Relaxed structures: PdNi

The amount of In in PdNi was varied, by putting it in place of one Pd atom in cells of 32, 16 and 8 atoms. In each cell the atoms and the lattice relaxed.

PdNi (R-3m), spin-polarized, relaxed in TPSS (VASP):
{"group": "R-3m", "cell": {"a": 2.672, "c": 12.59}, "sites": [["Ni", "3a", 0, 0, 0], ["Pd", "3b", 0, 0, 0.5]]}

In substituting for Pd in PdNi (R-3m), 6.25% In, spin-polarized, relaxed in PBEsol (VASP):
{"group": "R-3m", "cell": {"a": 10.638, "c": 12.564}, "sites": [["In", "3b", 0, 0, 0.5], ["Ni", "3a", 0, 0, 0], ["Ni", "9e", 0, 0.5, 0], ["Ni", "18f", 0, 0.2493, 0], ["Ni", "18h", 0.0851, 0.1702, 0.6694], ["Pd", "9d", 0, 0.5, 0.5], ["Pd", "18g", 0, 0.2513, 0.5], ["Pd", "18h", 0.0832, 0.1664, 0.1663]]}

In substituting for Pd in PdNi (R-3m), 12.5% In, spin-polarized, relaxed in PBEsol (VASP):
{"group": "R-3m", "cell": {"a": 5.333, "c": 25.247}, "sites": [["In", "3a", 0, 0, 0], ["Ni", "6c", 0, 0, 0.2498], ["Ni", "18h", 0.0053, 0.5026, 0.2487], ["Pd", "3b", 0, 0, 0.5], ["Pd", "9d", 0, 0.5, 0.5], ["Pd", "9e", 0, 0.5, 0]]}

In substituting for Pd in PdNi (R-3m), 25% In, spin-polarized, relaxed in PBEsol (VASP):
{"group": "R-3m", "cell": {"a": 5.363, "c": 12.712}, "sites": [["In", "3a", 0, 0, 0], ["Ni", "3b", 0, 0, 0.5], ["Ni", "9d", 0, 0.5, 0.5], ["Pd", "9e", 0, 0.5, 0]]}

In substituting for Pd in PdNi (R-3m), 25% In, spin-polarized, relaxed in PBE (GPAW):
{"group": "R-3m", "cell": {"a": 5.448, "c": 12.951}, "sites": [["In", "3a", 0, 0, 0], ["Ni", "3b", 0, 0, 0.5], ["Ni", "9d", 0, 0.5, 0.5], ["Pd", "9e", 0, 0.5, 0]]}

In substituting for Pd in PdNi (R-3m), 25% In, spin-polarized, relaxed in TPSS (VASP):
{"group": "R-3m", "cell": {"a": 5.397, "c": 12.802}, "sites": [["In", "3a", 0, 0, 0], ["Ni", "3b", 0, 0, 0.5], ["Ni", "9d", 0, 0.5, 0.5], ["Pd", "9e", 0, 0.5, 0]]}
